ZrMoO4 (I41/amd)

The starting structure is a calculated one from the Alexandria database (agm002229493).

How was it computed?
HSE06: hybrid DFT (our DFT code), gave the structure
r2SCAN: meta-GGA DFT (our DFT code), relaxed for itself
PBEsol+SOC: plane-wave DFT (VASP), at the HSE06 geometry
MACE-MPA-0: machine-learned potential, relaxed for itself

Computing times, on virtual CPUs of a shared AMD EPYC server
Method | k-points | One run
HSE06 (our DFT code) | 7×7×7 | 47 s on 8 CPUs
HSE06 (VASP) | 3×3×3 | not given
r2SCAN (our DFT code) | 7×7×7 | 57 s on 1 CPU
PBEsol+SOC (VASP) | 7×7×7 | not given
TM (VASP) | 7×7×7 | not given
r2SCAN (our DFT code, second run) | 7×7×7 | 34 s on 1 CPU
HISS (our DFT code) | 4×4×4 | 57 s on 2 CPUs
MACE-MPA-0 | n/a | under 1 s on 1 CPU
PBEsol+DMFT (w2dynamics) | 8×8×8 | not given
One run is the wall time to compute the 12-atom cell from scratch, at fixed geometry with those k-points, plus any analysis of its bands, orbitals and charges, which differs between methods. Semilocal runs correct the energies, forces and stresses of HSE06 (VASP) for a coarse k-mesh, and a single run's time leaves them out. DMFT's k-points and times are for primitive cells, which can have fewer atoms, and one run covers its bands and all the iterations of its loop.

Bulk ZrMoO4 was computed with parallel spins. At its relaxed geometry under PBEsol, the lower of two antiparallel starts ends within 15 meV per magnetic atom, so the true order is left open.

Where are the atoms?
Tetragonal, I41/amd (No. 141, origin choice 1), with a = 4.987 Å, c = 9.973 Å
O 16f (0.243, 1/4, 0.125)
Zr 4b (0, 0, 1/2)
Mo 4a (0, 0, 0)

Zr has 8 O at 2.18 Å; Mo has 8 O at 2.14 Å.

What is known of its stability?
At 0 K, PBEsol in our DFT code finds it unstable, with imaginary vibration at the zone centre (down to 88i cm⁻¹).

What does the calculation predict?
Property | Method and value
Band gap (eV) | HSE06 gives 2.95, r2SCAN gives 1.72, PBEsol+SOC gives 0.61
Formation energy (eV/atom) | HSE06 gives −2.663, r2SCAN gives −2.801
Spin moment per atom (μB) | HSE06 gives 0.33, r2SCAN gives 0.33, PBEsol+SOC gives 0.33
Volume per atom (Å³) | HSE06 gives 10.33, r2SCAN gives 10.48, MACE-MPA-0 gives 11.07
Bulk modulus (GPa) | MACE-MPA-0 gives 256
Harmonic-mean electron mass (m_e) | r2SCAN gives 0.956, PBEsol+SOC gives 0.824

In HSE06 the conduction edge is mainly Mo d. The hybrid HISS in our DFT code disagrees on the band gap, giving 4.10 eV. Dynamical mean-field theory (PBEsol+DMFT in w2dynamics; U = 3.7 eV and J = 0.53 eV on Mo d; a static U of 8 eV on O p) describes the paramagnet at 600 K. Such results depend on U and J, and a gap is typically 0.6 eV off. The paramagnet is an insulator, whose states are 83% Mo d just below the gap and 87% just above. It has a gap of about 1.8 eV and unscreened d moments of up to 1.9 μB.